Crystal record: AuBi2S3F (P21/m)

This crystal was modelled from AgBi2S3F (P21/m) by replacing Ag by Au.

Method
The geometry is from PBEsol (GPAW, 600 eV cutoff) under symmetry constraints. Values from the machine-learned potential PET-MAD-S 1.6 and r2SCAN (VASP) follow a separate relaxation.

Computing times, on virtual CPUs of a shared Intel Xeon server
Method | k-points | One run
PBEsol (GPAW) | 4×7×3 | 3.3 min on 6 CPUs
r2SCAN (VASP) | 4×7×3 | not given
PET-MAD-S 1.6 | n/a | under 1 s on 1 CPU
One run is the wall time to compute the 14-atom cell from scratch, at fixed geometry with those k-points, plus any analysis of its bands, orbitals and charges, which differs between methods.

The cell's proportions changed by 22% as it relaxed. A machine-learned potential finds that this structure, once disturbed, distorts and gains at least 56 meV per atom. Spin-orbit coupling is left out of the properties listed below, though the crystal holds Bi. The formation energy's elemental references include the S8 molecule. Optical values are for the mean permittivity over polarisations, from direct transitions, broadened by 0.1 eV or more, and lack excitons, local fields and phonons. They have a k-mesh of their own, which can leave them a few per cent off. The onset of absorption is not the band gap. In tests on known crystals, it was typically 23% too low in PBEsol and 8% too low in r2SCAN.

Structure
Monoclinic, P21/m (No. 11), with a = 6.794 Å, b = 3.955 Å, c = 11.715 Å, β = 104.2°
F 2e (0.631, 1/4, 0.0174)
S 2e (0.038, 3/4, 0.1377), 2e (0.558, 1/4, 0.3006), 2e (0.169, 1/4, 0.4248)
Au 2e (0.375, 3/4, 0.3682)
Bi 2e (0.268, 1/4, 0.0637), 2e (0.139, 1/4, 0.6514)

Properties
Band gap (eV): PBEsol gives 0.00, r2SCAN gives 0.14
Formation energy (eV/atom): PBEsol gives −0.582, PET-MAD-S 1.6 gives −0.650, r2SCAN gives −0.623
Volume per atom (Å³): PBEsol gives 21.80, PET-MAD-S 1.6 gives 22.67, r2SCAN gives 22.53
Onset of strong absorption (10 per μm), in eV: r2SCAN gives 1.19

It has no band gap in PBEsol. Local-orbital PBEsol+D3 in the program SIESTA has no result, as it relaxes the crystal to another structure.

Stability
At 0 K, PET-MAD-S 1.6 finds it unstable against strain.